Relaxed structures: PbTi2SnO6

In PbTi2SnO6, every Sn atom was replaced by Si, Zr, Nb or Hf. Each began in the structure of PbTi2SnO6, and the atoms and the lattice relaxed within its symmetry.

PbTi2SnO6 (P4/mmm), unstable to distortion according to a learned potential, relaxed in PBEsol (Quantum ESPRESSO):
{"group": "P4/mmm", "cell": {"a": 5.525, "c": 3.907}, "sites": [["O", "2f", 0, 0.5, 0], ["O", "4k", 0.2489, 0.2489, 0.5], ["Pb", "1c", 0.5, 0.5, 0], ["Sn", "1a", 0, 0, 0], ["Ti", "2e", 0, 0.5, 0.5]]}

PbTi2SiO6 (P4/mmm), unstable to distortion according to a learned potential, relaxed in PBEsol (Quantum ESPRESSO):
{"group": "P4/mmm", "cell": {"a": 5.476, "c": 3.865}, "sites": [["O", "2f", 0, 0.5, 0], ["O", "4k", 0.2456, 0.2456, 0.5], ["Pb", "1c", 0.5, 0.5, 0], ["Si", "1a", 0, 0, 0], ["Ti", "2e", 0, 0.5, 0.5]]}

PbTi2ZrO6 (P4/mmm), spin-polarized, unstable to distortion according to a learned potential, relaxed in PBEsol (Quantum ESPRESSO):
{"group": "P4/mmm", "cell": {"a": 5.506, "c": 3.794}, "sites": [["O", "2f", 0, 0.5, 0], ["O", "4k", 0.2324, 0.2324, 0.5], ["Pb", "1c", 0.5, 0.5, 0], ["Ti", "2e", 0, 0.5, 0.5], ["Zr", "1a", 0, 0, 0]]}

PbTi2HfO6 (P4/mmm), spin-polarized, unstable to distortion according to a learned potential, relaxed in PBEsol (Quantum ESPRESSO):
{"group": "P4/mmm", "cell": {"a": 5.563, "c": 3.714}, "sites": [["Hf", "1a", 0, 0, 0], ["O", "2f", 0, 0.5, 0], ["O", "4k", 0.2213, 0.2213, 0.5], ["Pb", "1c", 0.5, 0.5, 0], ["Ti", "2e", 0, 0.5, 0.5]]}
